Relaxed structures: SiC

The crystal structure of SiC at 12 GPa was changed from P63mc (form 1) to zinc blende, P63mc (form 2) or wurtzite. The composition was held, and the atoms and the lattice relaxed at 12 GPa within each structure's symmetry.

SiC (F-43m), at 12 GPa, relaxed in PBEsol (Quantum ESPRESSO):
{"group": "F-43m", "cell": {"a": 4.285}, "sites": [["C", "4a", 0, 0, 0], ["Si", "4c", 0.25, 0.25, 0.25]]}
